Relaxed structures: YNbO4

One point defect at a time was put into YNbO4: O vacancy (3-fold site); Y vacancy. The perfect cell has 24 atoms. Its lattice was held, and the atoms relaxed.

A neutral O vacancy (3-fold site) in YNbO4 (C2/c), 24-atom cell, relaxed in r2SCAN:
23
Lattice="0.1457 -5.4918 3.7967 0.1457 5.4918 3.7967 -7.084 0 -0.0022" pbc="T T T"
O -2.509 -0.267 0.751
Nb -4.281 1.24 0.93
O -6.477 -0.492 1.158
O -1.11 3.181 2.495
O -4.62 -2.338 2.568
O -4.183 0.365 2.633
Y -2.547 -1.379 2.8
Nb -6.102 -1.232 2.849
Y -6.08 4.076 2.834
O -0.951 0.376 3.049
O -0.479 -2.326 3.243
O -3.961 3.187 3.188
O -6.325 2.31 4.423
O -5.889 -0.344 4.548
Nb -0.682 1.197 4.742
Y -4.235 1.403 4.731
Y -0.651 -4.094 4.754
O -2.658 -0.39 4.911
O -5.628 -3.176 5.086
O -2.124 2.326 5.07
O -0.507 0.343 6.45
Nb -2.389 -1.171 6.626
O -4.309 0.381 6.852

A neutral O vacancy (3-fold site) in YNbO4 (C2/c), 24-atom cell, relaxed in PBEsol:
23
Lattice="0.1517 -5.4535 3.7985 0.1517 5.4535 3.7985 -6.9983 0 -0.0166" pbc="T T T"
O -2.496 -0.256 0.77
Nb -4.219 1.205 0.917
O -6.384 -0.48 1.122
O -1.096 3.151 2.483
O -4.566 -2.329 2.561
O -4.161 0.35 2.638
Y -2.512 -1.382 2.799
Nb -6.025 -1.19 2.834
Y -6.002 4.04 2.824
O -0.907 0.359 3.026
O -3.903 3.165 3.196
O -0.464 -2.312 3.254
O -6.246 2.298 4.403
O -5.827 -0.332 4.563
Nb -0.666 1.157 4.74
Y -4.176 1.405 4.724
Y -0.634 -4.059 4.751
O -2.591 -0.365 4.886
O -5.532 -3.153 5.08
O -2.084 2.316 5.073
O -0.512 0.33 6.473
Nb -2.343 -1.134 6.618
O -4.223 0.371 6.831

A neutral O vacancy (3-fold site) in YNbO4 (C2/c), 24-atom cell, relaxed in r2SCAN+rVV10:
23
Lattice="0.1459 -5.466 3.7899 0.1459 5.466 3.7899 -7.0555 0 -0.0036" pbc="T T T"
O -2.504 -0.263 0.758
Nb -4.26 1.238 0.925
O -6.444 -0.484 1.147
O -1.105 3.158 2.492
O -4.599 -2.339 2.571
O -4.18 0.358 2.63
Y -2.536 -1.377 2.797
Nb -6.075 -1.219 2.842
Y -6.055 4.056 2.829
O -0.936 0.37 3.038
O -0.477 -2.32 3.232
O -3.946 3.162 3.176
O -6.297 2.308 4.418
O -5.872 -0.338 4.547
Y -0.649 -4.072 4.745
Nb -0.679 1.188 4.733
Y -4.218 1.397 4.721
O -2.637 -0.383 4.896
O -5.607 -3.153 5.073
O -2.117 2.324 5.054
O -0.512 0.338 6.445
Nb -2.378 -1.162 6.615
O -4.281 0.374 6.835

A neutral Y vacancy in YNbO4 (C2/c), 24-atom cell, spin-polarized, relaxed in r2SCAN:
23
Lattice="0.1457 -5.4918 3.7967 0.1457 5.4918 3.7967 -7.084 0 -0.0022" pbc="T T T"
O -2.34 -0.448 0.825
Nb -4.543 1.188 1.121
O -6.145 -0.196 1.198
O -4.643 -2.291 2.515
O -1.375 2.974 2.581
Y -2.547 -1.409 2.847
Nb -6.089 -1.176 2.846
O -4.145 0.344 2.756
O -0.949 0.344 2.938
O -3.72 2.974 3.112
O -0.451 -2.291 3.178
O -2.787 -3.272 4.333
O -6.034 -0.196 4.493
O -6.321 2.391 4.477
Nb -0.551 1.188 4.573
Y -0.638 -4.12 4.674
Y -4.31 1.371 4.816
O -2.755 -0.448 4.869
O -5.712 -3.1 5.011
O -2.162 2.22 5.157
O -0.794 0.445 6.357
Nb -2.401 -1.01 6.643
O -4.009 0.445 6.93

A neutral Y vacancy in YNbO4 (C2/c), 24-atom cell, spin-polarized, relaxed in PBEsol:
23
Lattice="0.1517 -5.4535 3.7985 0.1517 5.4535 3.7985 -6.9983 0 -0.0166" pbc="T T T"
O -2.432 -0.339 0.84
Nb -4.349 1.156 1.006
O -6.108 -0.231 1.168
O -4.582 -2.299 2.505
O -1.34 2.986 2.559
O -4.144 0.326 2.732
Y -2.511 -1.412 2.843
Nb -6.01 -1.149 2.834
O -0.877 0.326 2.954
O -3.681 2.986 3.126
O -0.44 -2.299 3.18
O -2.736 -3.172 4.362
O -5.912 -0.231 4.501
O -6.28 2.315 4.527
Y -0.637 -4.064 4.698
Nb -0.672 1.156 4.679
O -2.589 -0.339 4.845
Y -4.233 1.389 4.786
O -5.588 -3.138 4.94
O -2.133 2.281 5.122
O -0.683 0.343 6.433
Nb -2.359 -0.978 6.641
O -4.035 0.343 6.849

A neutral Y vacancy in YNbO4 (C2/c), 24-atom cell, spin-polarized, relaxed in r2SCAN+rVV10:
23
Lattice="0.1459 -5.466 3.7899 0.1459 5.466 3.7899 -7.0555 0 -0.0036" pbc="T T T"
O -2.295 -0.484 0.812
O -6.102 -0.167 1.187
Nb -4.522 1.244 1.171
O -4.631 -2.286 2.514
O -1.348 2.912 2.642
Y -2.536 -1.419 2.841
Nb -6.064 -1.151 2.839
O -4.137 0.323 2.769
O -0.936 0.323 2.913
O -3.725 2.912 3.04
O -0.441 -2.286 3.168
O -2.774 -3.279 4.3
O -6.27 2.426 4.437
O -6.026 -0.167 4.492
Nb -0.551 1.244 4.511
Y -0.633 -4.107 4.644
Y -4.294 1.359 4.828
O -2.778 -0.484 4.87
O -5.712 -3.04 5.031
O -2.153 2.187 5.172
O -0.81 0.465 6.3
Nb -2.39 -1.042 6.631
O -3.971 0.465 6.962
